Sm3Co4Si16 (I4/mmm)

The starting structure is that of Ba3Ir4Ge16 (I4/mmm), with Ba replaced by Sm, Ir replaced by Co, and Ge replaced by Si.

VASP relaxed the atoms and the lattice in PBE, with PBE PAW potentials (Si, Co, Sm_3), a 520 eV cutoff, Gaussian smearing of 0.1 eV and 5×5×5 k-points along the computed cell's own vectors. The spins are collinear and spin–orbit coupling is left out, so no moment has an orbital part. An atom's moment is the part within a sphere round it, so the atoms' moments needn't add up to the cell's.

Computing times, on virtual CPUs of a shared Intel Xeon server
Method | k-points | Work | Runs | Total CPU time
PBE (VASP) | 5×5×5 | 1 cell of 23 atoms, relaxed | 4 | 1.9 h
A total includes any relaxation, mostly from another method's geometry, and further runs for band edges, spin states, other properties or references, whose cells and meshes can differ.

The 4f electrons of Sm are frozen in the core, as in Sm³⁺, so no computed moment includes theirs. By Hund's rules the free ion has 0.71 μB, from spin and orbit together, and a crystal's field can lower that. The PBE formation energy is against the pure elements, each relaxed by the same method, and has no fitted corrections. In a test on known compounds, such values lay typically 0.05 eV per atom from measured enthalpies, and over 0.18 in one case of ten. It doesn't show whether the crystal is stable against other compounds.

The crystal is tetragonal, I4/mmm (No. 139), with a = 5.908 Å, c = 21.352 Å. These and the sites are of the conventional cell, and the computed one has 23 atoms.

Element | Site | Position | Spin moment in PBE, without the 4f electrons of Sm (μB)
Si | 16m | 0.2473, 0.2473, 0.1296 | 0.00
Si | 8j | 0.2081, 1/2, 0 | 0.00
Si | 4e | 0, 0, 0.1977 | 0.00
Si | 4e | 0, 0, 0.3045 | 0.00
Co | 8g | 0, 1/2, 0.0906 | 0.00
Sm | 4d | 0, 1/2, 1/4 | 0.00
Sm | 2a | 0, 0, 0 | 0.00

Property | Method and value
Net spin moment of the 23-atom cell, without the 4f electrons of Sm | PBE gives 0.00 μB
Formation energy | PBE gives −0.354 eV/atom
Volume | PBE gives 16.20 Å³ per atom

In PBE the state given has no atom with a moment of 0.1 μB or more, and no gap or one of under 0.1 eV. Its spins started with sizes of 2.5 μB on Co. The crystal was first relaxed from a start with parallel spins, and two other patterns of signs were then tried at that geometry. Both ended with much the same moments as the first. An order that wasn't tried may lie lower. The relaxation kept the symmetry of the atoms and their starting spins. Any distortions of under 0.02 Å were then averaged out.